Relaxed structures: TiIr2NiSi4

In TiIr2NiSi4, every Ni atom was replaced by Pd or Pt. Each began in the structure of TiIr2NiSi4, and the atoms and the lattice relaxed within its symmetry.

TiIr2NiSi4 (Pm), relaxed in PBEsol (VASP):
{"group": "Pm", "cell": {"a": 4.781, "b": 3.762, "c": 6.196, "beta": 99.36}, "sites": [["Ir", "1a", 0.6316, 0, 0.3078], ["Ir", "1b", 0.1524, 0.5, 0.1521], ["Ni", "1b", 0.2883, 0.5, 0.7456], ["Si", "1a", 0.2755, 0, 0.5191], ["Si", "1a", 0.3057, 0, 0.9605], ["Si", "1b", 0.6565, 0.5, 0.0473], ["Si", "1b", 0.8925, 0.5, 0.4847], ["Ti", "1a", 0.7974, 0, 0.7828]]}

TiIr2NiSi4 (Pm), relaxed in r2SCAN+rVV10 (VASP):
{"group": "Pm", "cell": {"a": 4.788, "b": 3.751, "c": 6.285, "beta": 99.63}, "sites": [["Ir", "1a", 0.6225, 0, 0.3098], ["Ir", "1b", 0.1434, 0.5, 0.1429], ["Ni", "1b", 0.2845, 0.5, 0.7478], ["Si", "1a", 0.2904, 0, 0.5356], ["Si", "1a", 0.3043, 0, 0.9619], ["Si", "1b", 0.6496, 0.5, 0.0488], ["Si", "1b", 0.9059, 0.5, 0.4732], ["Ti", "1a", 0.7993, 0, 0.7801]]}

TiIr2PtSi4 (Pm), relaxed in PBEsol (VASP):
{"group": "Pm", "cell": {"a": 5.559, "b": 3.76, "c": 5.827, "beta": 102.75}, "sites": [["Ir", "1a", 0.6956, 0, 0.2736], ["Ir", "1b", 0.0863, 0.5, 0.2064], ["Pt", "1b", 0.2917, 0.5, 0.7127], ["Si", "1a", 0.2756, 0, 0.0195], ["Si", "1a", 0.3431, 0, 0.4492], ["Si", "1b", 0.6511, 0.5, 0.0279], ["Si", "1b", 0.8573, 0.5, 0.5148], ["Ti", "1a", 0.7993, 0, 0.7959]]}

TiIr2PtSi4 (Pm), relaxed in r2SCAN+rVV10 (VASP):
{"group": "Pm", "cell": {"a": 5.688, "b": 3.69, "c": 5.944, "beta": 104.44}, "sites": [["Ir", "1a", 0.6848, 0, 0.2756], ["Ir", "1b", 0.082, 0.5, 0.2115], ["Pt", "1b", 0.2965, 0.5, 0.7081], ["Si", "1a", 0.2698, 0, 0.0245], ["Si", "1a", 0.3462, 0, 0.4456], ["Si", "1b", 0.6521, 0.5, 0.0258], ["Si", "1b", 0.8667, 0.5, 0.5137], ["Ti", "1a", 0.8021, 0, 0.7952]]}

TiIr2PdSi4 (Pm), held on the lattice of TiIr2NiSi4, relaxed in PBEsol (VASP):
{"group": "Pm", "cell": {"a": 4.781, "b": 3.762, "c": 6.195, "beta": 99.37}, "sites": [["Ir", "1a", 0.6298, 0, 0.3314], ["Ir", "1b", 0.2015, 0.5, 0.163], ["Pd", "1b", 0.3201, 0.5, 0.6825], ["Si", "1a", 0.1466, 0, 0.4212], ["Si", "1a", 0.3605, 0, 0.9501], ["Si", "1b", 0.6991, 0.5, 0.0783], ["Si", "1b", 0.8009, 0.5, 0.5463], ["Ti", "1a", 0.8416, 0, 0.8272]]}

TiIr2PdSi4 (Pm), held on the lattice of TiIr2NiSi4, relaxed in r2SCAN+rVV10 (VASP):
{"group": "Pm", "cell": {"a": 4.788, "b": 3.751, "c": 6.285, "beta": 99.62}, "sites": [["Ir", "1a", 0.6287, 0, 0.3338], ["Ir", "1b", 0.1971, 0.5, 0.1593], ["Pd", "1b", 0.321, 0.5, 0.685], ["Si", "1a", 0.1477, 0, 0.4214], ["Si", "1a", 0.3635, 0, 0.9546], ["Si", "1b", 0.6947, 0.5, 0.0763], ["Si", "1b", 0.8045, 0.5, 0.5445], ["Ti", "1a", 0.8429, 0, 0.8251]]}
